Crystal record: Ir3Ga (Pm-3m)

This crystal was modelled from Ir3In (I4/mcm; itself made from Pt3Ga by substitution) by replacing In by Ga.

Method
VASP relaxed the cell in r2SCAN, with PBE PAW potentials (Ga_d, Ir), a 450 eV cutoff, Gaussian smearing of 0.1 eV. A copy was also relaxed with PBEsol (GPAW), the machine-learned potential MACE-MPA-0 and AM05 (VASP).

Computing times, on virtual CPUs of a shared Intel Xeon server
Method | k-points | One run
r2SCAN (VASP) | 9×9×9 | not given
r2SCAN (GPAW) | 9×9×9 | 88 s on 2 CPUs
PBEsol (GPAW) | 9×9×9 | 36 s on 2 CPUs
AM05 (VASP) | 9×9×9 | not given
MS2 (GPAW) | 9×9×9 | 74 s on 2 CPUs
MACE-MPA-0 | n/a | under 1 s on 1 CPU
One run is the wall time to compute the 4-atom cell from scratch, at fixed geometry with those k-points, plus any analysis of its bands, orbitals and charges, which differs between methods.

The density of states is a broadened average over interpolated bands, and can be 20% or more from the value at the Fermi level itself.

Properties
Formation energy (eV/atom): r2SCAN gives −0.057, PBEsol gives −0.033, MACE-MPA-0 gives −0.082, AM05 gives −0.037
Volume per atom (Å³): r2SCAN gives 14.30, PBEsol gives 14.11, MACE-MPA-0 gives 14.62, AM05 gives 14.02
Bulk modulus (GPa): PBEsol gives 309, MACE-MPA-0 gives 295, AM05 gives 310
Density of states at E_F (states/eV per atom): r2SCAN gives 1.09, PBEsol gives 1.12, AM05 gives 1.11
Shear modulus (GPa): PBEsol gives 97, MACE-MPA-0 gives 108, AM05 gives 100
Debye temperature from elasticity (K): PBEsol gives 314, MACE-MPA-0 gives 332, AM05 gives 318
Highest phonon at Γ (cm⁻¹): r2SCAN gives 192, PBEsol gives 200, MACE-MPA-0 gives 168, AM05 gives 199

It has no band gap in r2SCAN, and the states at the Fermi level are mainly Ir d.

Stability
At 0 K, r2SCAN finds no imaginary vibration at the zone centre.

Structure
The crystal is cubic (Pm-3m). Its primitive cell in extended XYZ format, in Å:
4
Lattice="2.7248 -2.7248 0 2.7248 2.7248 0 0 0 3.8534" pbc="T T T"
Ga 2.725 0 1.927
Ir 1.362 1.362 0
Ir 1.362 -1.362 0
Ir 0 0 1.927